GeZrTa2O8 (P-4m2)

This crystal was modelled from HfZrTi2O8 (P-4m2; itself made from HfO2 by substitution) by replacing Ti by Ta, then replacing Hf by Ge.

PBE: plane-wave DFT (VASP), gave the structure
MACE-MPA-0: machine-learned potential, relaxed for itself

Computing times, on virtual CPUs of a shared server
Method | k-points | One run
PBE (VASP) | 9×9×3 | 3.7 min on 1 CPU
MACE-MPA-0 | n/a | under 1 s on 1 CPU
One run is the wall time to compute the 12-atom cell from scratch, at fixed geometry with those k-points, plus any analysis of its bands, orbitals and charges, which differs between methods.

A machine-learned potential finds that this structure, once disturbed, distorts and gains at least 142 meV per atom.

The crystal is tetragonal (P-4m2). Its primitive cell in JSON:
{"lattice_angstrom": [[3.545, 0.0, 0.0], [0.0, 3.545, 0.0], [0.0, 0.0, 10.7703]], "species": ["O", "O", "O", "O", "O", "O", "O", "O", "Ta", "Ta", "Zr", "Ge"], "fractional": [[0.0, 0.5, 0.3524], [0.5, 0.0, 0.4009], [0.5, 0.0, 0.1707], [0.0, 0.5, 0.1261], [0.0, 0.5, 0.8293], [0.5, 0.0, 0.8739], [0.5, 0.0, 0.6476], [0.0, 0.5, 0.5991], [0.5, 0.5, 0.247], [0.5, 0.5, 0.753], [0.0, 0.0, 0.5], [0.0, 0.0, 0.0]]}

Property | Method and value
Band gap (eV) | PBE gives 0.64
Formation energy (eV/atom) | PBE gives −2.488, MACE-MPA-0 gives −2.670
Volume per atom (Å³) | PBE gives 11.28, MACE-MPA-0 gives 11.45
Harmonic-mean electron mass (m_e) | PBE gives 0.773
Harmonic-mean hole mass (m_e) | PBE gives 1.47

In PBE the gap is indirect; the valence edge is mainly O p and Ge s; the conduction edge is mainly Ta d.

At 0 K, MACE-MPA-0 finds it unstable, with imaginary vibration at the zone centre (down to 106i cm⁻¹).